Relaxed structures: InCu3O2

Films of InCu3O2 with (0001) faces were cut to different thicknesses. Each has the bulk's composition, and bare surfaces. Indices refer to the conventional cell of the ordered crystal (R-3m). The in-plane lattice was held at the bulk's, and all atoms relaxed.

InCu3O2 (R-3m), relaxed in PBE (GPAW):
{"group": "R-3m", "cell": {"a": 5.908, "c": 9.872}, "sites": [["Cu", "9e", 0, 0.5, 0], ["In", "3a", 0, 0, 0], ["O", "6c", 0, 0, 0.2559]]}

The (0001) surface of InCu3O2 (R-3m), 6.5 Å film, relaxed in PBE (GPAW):
12
Lattice="5.9081 0 0 -2.954 5.1166 0 0 0 17.7063" pbc="T T F"
O 0 0 6.796
In 0 3.411 7.025
Cu 1.445 0.834 7.604
Cu 4.463 0.834 7.604
Cu 2.954 3.448 7.604
O 2.954 1.706 8.304
O 0 3.411 9.403
Cu 0 1.668 10.102
Cu -1.509 4.282 10.102
Cu 1.509 4.282 10.102
In 2.954 1.706 10.681
O 0 0 10.91

The (0001) surface of InCu3O2 (R-3m), 9.8 Å film, relaxed in PBE (GPAW):
18
Lattice="5.9081 0 0 -2.954 5.1166 0 0 0 20.9778" pbc="T T F"
O 0 0 6.542
Cu 1.453 0.839 7.312
Cu 4.455 0.839 7.312
In 0 3.411 7.311
Cu 2.954 3.438 7.312
O 2.954 1.706 8.015
O 0 3.411 9.691
Cu 0 1.706 10.489
In 2.954 1.706 10.489
Cu -1.477 4.264 10.489
Cu 1.477 4.264 10.489
O 0 0 11.287
O 2.954 1.706 12.962
In 0 0 13.667
Cu -1.453 2.572 13.666
Cu 1.453 2.572 13.666
Cu 0 5.089 13.666
O 0 3.411 14.436

The (0001) surface of InCu3O2 (R-3m), 13.1 Å film, relaxed in PBE (GPAW):
24
Lattice="5.9081 0 0 -2.954 5.1166 0 0 0 24.2493" pbc="T T F"
O 0 0 6.757
In 0 3.411 6.954
Cu 1.45 0.837 7.546
Cu 4.458 0.837 7.546
Cu 2.954 3.443 7.546
O 2.954 1.706 8.226
O 0 3.411 9.346
Cu 0 1.681 10.072
Cu -1.499 4.276 10.072
Cu 1.499 4.276 10.072
In 2.954 1.706 10.76
O 0 0 10.903
O 2.954 1.706 13.346
In 0 0 13.489
Cu 2.954 0.025 14.177
Cu 1.499 2.546 14.177
Cu 4.409 2.546 14.177
O 0 3.411 14.903
O 0 0 16.023
Cu 1.504 0.869 16.703
Cu 4.404 0.869 16.703
Cu 2.954 3.379 16.703
In 0 3.411 17.296
O 2.954 1.706 17.492
